Tetragonal Ti4NbCu3 from first principles

Ti4NbCu3 was modelled from Ti4MoCu3 (P4/mmm) by replacing Mo by Nb.

Method
r2SCAN: meta-GGA DFT (VASP), gave the structure
PBEsol: plane-wave DFT (VASP), relaxed for itself
PBEsol+SOC: plane-wave DFT (VASP), at the r2SCAN geometry

Computing times, on virtual CPUs of a shared Intel Xeon server
Method | k-points | One run
r2SCAN (VASP) | 11×11×3 | not given
r2SCAN (GPAW) | 11×11×3 | 4.1 min on 8 CPUs
PBEsol (VASP) | 11×11×3 | not given
PBEsol+SOC (VASP) | 11×11×3 | not given
MS1 (VASP) | 11×11×3 | not given
PBEsol+DMFT (w2dynamics) | 12×12×4 | not given
One run is the wall time to compute the 8-atom cell from scratch, at fixed geometry with those k-points, plus any analysis of its bands, orbitals and charges, which differs between methods. DMFT's k-points and times are for primitive cells, which can have fewer atoms, and one run covers its bands and all the iterations of its loop.

A machine-learned potential finds that this structure, once disturbed, distorts and gains at least 10 meV per atom. r2SCAN tends to overstate a metal's moments. The density of states is a broadened average over interpolated bands, and can be 20% or more from the value at the Fermi level itself. Bulk Ti4NbCu3 was computed with parallel spins. At its relaxed geometry under PBEsol, one antiparallel start ends about 40 meV per magnetic atom higher, and no other order was tried. That test may not hold for r2SCAN, which finds much larger moments.

Structure
The crystal is tetragonal (P4/mmm). Its primitive cell in fractional coordinates:
a, b, c = 3.087, 3.087, 12.78 Å; α, β, γ = 90°, 90°, 90°
Ti 0 0 0.1399
Ti 0 0 0.8601
Ti 0 0 0.3817
Ti 0 0 0.6183
Cu 0.5 0.5 0.5
Cu 0.5 0.5 0.2564
Cu 0.5 0.5 0.7436
Nb 0.5 0.5 0

Properties
Property | Method and value
Formation energy (eV/atom) | r2SCAN gives −0.039, PBEsol gives −0.024
Spin moment per atom (μB) | r2SCAN gives 0.35, PBEsol gives 0.25, PBEsol+SOC gives 0.26
Volume per atom (Å³) | r2SCAN gives 15.23, PBEsol gives 14.73
Density of states at E_F (states/eV per atom) | r2SCAN gives 0.95, PBEsol gives 1.14, PBEsol+SOC gives 1.19

It has no band gap in r2SCAN. Dynamical mean-field theory (PBEsol+DMFT in w2dynamics; U = 3 eV and J = 0.48 eV on Nb d; U = 3.7 eV and J = 0.57 eV on Ti d) describes the paramagnet at 600 K. Such results depend on U and J. The paramagnet is a metal whose quasiparticles are damped, so its mass enhancement is rough. It has a mass enhancement of 1.4 and no large unscreened d moment.

Stability
At 0 K, the machine-learned potential MACE-MPA-0 finds it unstable, with imaginary vibration in a supercell of 32 atoms (down to 67i cm⁻¹).